Sr2ScIn3O8 (R-3m)

Sr2ScIn3O8 was built from SrIn2O4 (Fd-3m) by replacing 25% of the In by Ga in an ordered pattern, then replacing Ga by Sc.

HSE06: hybrid DFT (our DFT code), gave the structure
r2SCAN: meta-GGA DFT (our DFT code), relaxed for itself
MACE-MPA-0: machine-learned potential, relaxed for itself

Computing times, on virtual CPUs of a shared AMD EPYC server
Method | k-points | One run
HSE06 (our DFT code) | 5×5×5 | 49 s on 4 CPUs
r2SCAN (our DFT code) | 5×5×5 | 36 s on 1 CPU
r2SCAN+rVV10 (our DFT code) | 5×5×5 | 16 s on 1 CPU
mTASK (VASP) | 5×5×5 | not given
DD-r2SCANH (our DFT code) | 3×3×3 | 42 s on 2 CPUs
G0W0@PBEsol (VASP) | 3×3×3 | not given
evGW0@r2SCAN (VASP) | 2×2×2 | not given
MACE-MPA-0 | n/a | under 1 s on 1 CPU
One run is the wall time to compute the 14-atom cell from scratch, at fixed geometry with those k-points, plus any analysis of its bands, orbitals and charges, which differs between methods. One run of DD-r2SCANH (our DFT code) leaves out the run for its permittivity.

data_Sr2ScIn3O8
_symmetry_space_group_name_H-M 'R-3m'
_symmetry_Int_Tables_number 166
_cell_length_a 6.68
_cell_length_b 6.68
_cell_length_c 16.15
_cell_angle_alpha 90
_cell_angle_beta 90
_cell_angle_gamma 120
loop_
_atom_site_label
_atom_site_fract_x
_atom_site_fract_y
_atom_site_fract_z
O1 0 0 0.2318
O2 0.1407 0.2815 0.0872
Sr1 0 0 0.3763
Sc1 0 0 0
In1 0 0.5 0.5

Sr has 4 O at 2.33 to 2.34 Å; Sc has 6 O at 2.15 Å; In has 6 O at 2.20 to 2.21 Å.

Property | Method and value
Band gap (eV) | HSE06 gives 3.55, r2SCAN gives 2.62
Formation energy (eV/atom) | HSE06 gives −2.336, r2SCAN gives −2.519, MACE-MPA-0 gives −2.426
Volume per atom (Å³) | HSE06 gives 14.86, r2SCAN gives 14.94, MACE-MPA-0 gives 15.47
Bulk modulus (GPa) | MACE-MPA-0 gives 116
Harmonic-mean electron mass (m_e) | HSE06 gives 0.340, r2SCAN gives 0.339
Shear modulus (GPa) | MACE-MPA-0 gives 33

The self-consistent evGW0@r2SCAN in the program VASP gives a band gap of 3.83 eV. The hybrid DD-r2SCANH in our DFT code disagrees on the band gap, giving 4.69 eV.

At 0 K, PBEsol in our DFT code finds no imaginary vibration at the zone centre.